Computed properties of SrHg2As2 (I4/mmm)

This crystal was derived from BaHg2As2 (I4/mmm; itself made from BaZn2P2 by substitution) by replacing Ba by Sr.

We optimised the atoms and lattice with plane-wave PBEsol in Quantum ESPRESSO, keeping the symmetry. For comparison we relaxed it with the machine-learned potential PET-OMat-S.

Computing times, on virtual CPUs of a shared server
Method | k-points | One run
PBEsol (Quantum ESPRESSO) | 8×8×8 | 85 s on 2 CPUs
PET-OMat-S | n/a | under 1 s on 1 CPU
One run is the wall time to compute the 5-atom cell from scratch, at fixed geometry with those k-points, plus any analysis of its bands, orbitals and charges, which differs between methods.

A machine-learned potential finds that this structure, once disturbed, distorts and gains at least 33 meV per atom. The density of states is a broadened average over interpolated bands, and can be 20% or more from the value at the Fermi level itself.

Formation energy (eV/atom): PBEsol gives −0.367, PET-OMat-S gives −0.325
Volume per atom (Å³): PBEsol gives 24.44, PET-OMat-S gives 26.42
Density of states at E_F (states/eV per atom): PBEsol gives 0.40

It has no band gap in PBEsol.

At 0 K, PET-OMat-S finds almost no stiffness against one strain.

The crystal is tetragonal (I4/mmm). Its primitive cell in extended XYZ format, in Å:
5
Lattice="-3.0464 0 3.0464 -3.0464 0 -3.0464 0 -6.5846 3.0464" pbc="T T T"
As -3.046 -5.343 3.046
As -3.046 -1.241 0
Sr 0 0 0
Hg -4.57 -3.292 1.523
Hg -1.523 -3.292 1.523